Relaxed structures: AlBN2

In AlBN2, a fraction x of the Al atoms was replaced by In. Every composition used one cell of 12 atoms with 3 of these sites, and the atoms and the lattice relaxed.

InBN2 (Cm), relaxed in PBEsol (VASP):
{"group": "Cm", "cell": {"a": 6.512, "b": 2.791, "c": 5.331, "beta": 106.96}, "sites": [["B", "2a", 0.0151, 0, 0.0105], ["In", "2a", 0.4186, 0, 0.4736], ["N", "2a", 0.0787, 0, 0.2991], ["N", "2a", 0.4903, 0, 0.8844]]}
